Relaxed structures: C16H11IO

Hydrostatic pressure was applied to C16H11IO. The atoms and the lattice relaxed at each pressure.

C16H11IO (P1), at 1 GPa, relaxed in r2SCAN+D3(BJ):
29
Lattice="3.8362 -0.3635 0.1124 -2.0765 6.7088 -0.2048 -0.8281 -0.8494 11.5613" pbc="T T T"
C 1.69 1.799 0.165
C 1.81 4.227 0.166
O -1.787 5.748 0.373
H 0.938 1.225 0.713
C 2.159 2.998 0.931
H 2.455 0.306 1.863
C -1.057 3.437 2.012
H -0.819 4.444 2.348
C 2.929 0.643 2.77
C -0.678 2.369 2.911
H 1.085 5.346 3.242
C 3.313 -0.32 3.684
C -0.041 2.711 4.113
H 0.16 3.751 4.328
C 0.068 0.425 4.769
C 0.325 1.761 5.049
H 0.808 2.059 5.97
I -1.49 5.659 5.95
H 2.585 0.742 7.62
H -1.261 3.546 7.581
C -0.804 1.61 8.354
C -0.795 3.005 8.393
H -0.273 -0.222 9.36
C -0.266 0.861 9.394
C -0.238 3.681 9.466
H -0.24 4.764 9.518
C 0.274 1.531 10.477
C 0.303 2.925 10.501
H 1.664 0.239 11.503

C16H11IO (P1), at 1 GPa, relaxed in rVV10:
29
Lattice="3.8389 -0.2104 0.0941 -1.8348 6.4527 -0.1641 -0.923 -0.7952 11.9171" pbc="T T T"
C 1.938 4.214 0.075
C 1.792 1.776 0.197
O 2.187 5.397 0.344
H 1.042 1.23 0.789
C 2.287 3.016 0.901
H 2.594 0.354 1.964
C -0.915 3.356 1.996
H -0.652 4.383 2.275
C 3.045 0.738 2.873
C -0.557 2.33 2.963
H 1.401 5.212 3.512
C 3.4 -0.18 3.855
C 0.056 2.734 4.169
H 0.249 3.791 4.337
C 0.136 0.473 4.955
C 0.392 1.829 5.171
H 0.849 2.179 6.096
I -1.184 5.505 6.264
H -1.346 3.425 7.88
H 2.475 0.762 8.009
C -0.876 1.509 8.728
C -0.846 2.912 8.701
C -0.241 3.634 9.729
H -0.217 4.724 9.727
H -0.358 -0.294 9.821
C -0.32 0.796 9.794
C 0.26 1.511 10.84
C 0.314 2.914 10.794
H 1.666 0.247 11.909

C16H11IO (P1), at 2 GPa, relaxed in r2SCAN+D3(BJ):
29
Lattice="3.7611 -0.2904 0.1239 -1.9326 6.5713 -0.2688 -0.7841 -0.9762 11.3858" pbc="T T T"
C 1.861 4.225 0.108
C 1.68 1.804 0.158
O -1.619 5.672 0.274
H 0.916 1.266 0.723
C 2.189 3.005 0.892
H 2.366 0.333 1.86
C -0.933 3.371 1.951
H -0.66 4.375 2.27
C 2.879 0.658 2.749
C -0.582 2.301 2.855
H 1.102 5.226 3.178
C 3.239 -0.309 3.666
C 0.1 2.625 4.036
H 0.369 3.652 4.229
C 0.105 0.348 4.724
C 0.432 1.672 4.981
I -1.33 5.434 5.829
H 0.948 1.959 5.887
H -1.237 3.38 7.389
H 2.504 0.658 7.476
C -0.789 1.458 8.183
C -0.758 2.85 8.199
H -0.272 -0.366 9.213
C -0.25 0.717 9.227
C -0.172 3.538 9.248
H -0.157 4.621 9.279
C 0.313 1.398 10.29
C 0.369 2.792 10.289
H 1.673 0.087 11.332

C16H11IO (P1), at 2 GPa, relaxed in rVV10:
29
Lattice="3.7691 -0.2847 0.1133 -1.9268 6.5579 -0.2715 -0.8229 -0.9876 11.4699" pbc="T T T"
C 1.694 1.8 0.147
C 1.869 4.233 0.091
O -1.623 5.689 0.267
H 0.929 1.254 0.716
C 2.199 3.012 0.885
H 2.372 0.319 1.868
C -0.932 3.373 1.964
H -0.661 4.384 2.287
C 2.886 0.652 2.762
C -0.581 2.298 2.876
H 1.112 5.196 3.2
C 3.243 -0.317 3.691
C 0.102 2.626 4.067
H 0.37 3.661 4.26
C 0.104 0.338 4.767
C 0.432 1.671 5.021
H 0.946 1.965 5.935
I -1.326 5.399 5.892
H -1.292 3.366 7.437
H 2.461 0.633 7.518
C -0.833 1.433 8.237
C -0.803 2.835 8.251
H -0.312 -0.398 9.277
C -0.287 0.692 9.288
C -0.208 3.531 9.302
H -0.191 4.621 9.33
C 0.282 1.379 10.355
C 0.338 2.782 10.35
H 1.658 0.071 11.406
